Trigonal Rb3KIn4Bi4H4 from first principles

This crystal was modelled from KInSbH (R3m) by replacing 75% of the K by Rb in an ordered pattern, then replacing Sb by Bi.

We optimised the atoms and lattice with plane-wave HSE06 in VASP, keeping the symmetry. For comparison we relaxed it with r2SCAN (VASP) and the machine-learned potential PET-OMAD-S.

Computing times, on virtual CPUs of a shared Intel Xeon server
Method | k-points | One run
HSE06 (VASP) | 2×2×2 | 5.9 min on 16 CPUs
r2SCAN (VASP) | 4×4×4 | 4.1 min on 8 CPUs
mBEEF (VASP) | 4×4×4 | 4.8 min on 6 CPUs
r2SCAN+rVV10 (VASP) | 4×4×4 | 9 min on 6 CPUs
PET-OMAD-S | n/a | under 1 s on 1 CPU
One run is the wall time to compute the 16-atom cell from scratch, at fixed geometry with those k-points, plus any analysis of its bands, orbitals and charges, which differs between methods. Semilocal runs correct the energies, forces and stresses of HSE06 (VASP) for a coarse k-mesh, and a single run's time leaves them out.

Spin-orbit coupling is left out of the properties listed below, though the crystal holds Bi. The HSE06 k-mesh is coarse, which can put its gap about 0.05 eV off.

{"space_group": "R3m (No. 160, hexagonal axes)", "abc_angstrom": [9.392, 9.392, 20.195], "angles": [90, 90, 120], "sites": [["H", "9b", 0.0077, 0.5039, 0.1125], ["H", "3a", 0, 0, 0.1097], ["Rb", "9b", 0.3325, 0.1663, 0.166], ["K", "3a", 0, 0, 0.4974], ["In", "9b", 0.002, 0.501, 0.0218], ["In", "3a", 0, 0, 0.0188], ["Bi", "3a", 0, 0, 0.2999], ["Bi", "9b", 0.0036, 0.5018, 0.3005]]}

Rb has 3 H at 2.93 to 2.95 Å; K has 3 H at 2.85 Å.

At 0 K, PET-OMAD-S finds no imaginary vibration at the zone centre.

Band gap (eV): HSE06 gives 0.43, r2SCAN gives 0.24
Formation energy (eV/atom): HSE06 gives −0.272, r2SCAN gives −0.322, PET-OMAD-S gives −0.222
Volume per atom (Å³): HSE06 gives 32.14, r2SCAN gives 31.99, PET-OMAD-S gives 30.91
Bulk modulus (GPa): PET-OMAD-S gives 19
Harmonic-mean electron mass (m_e): HSE06 gives 0.035

In HSE06 the valence edge is mainly Bi p and In p; the conduction edge is mainly In s and Bi s.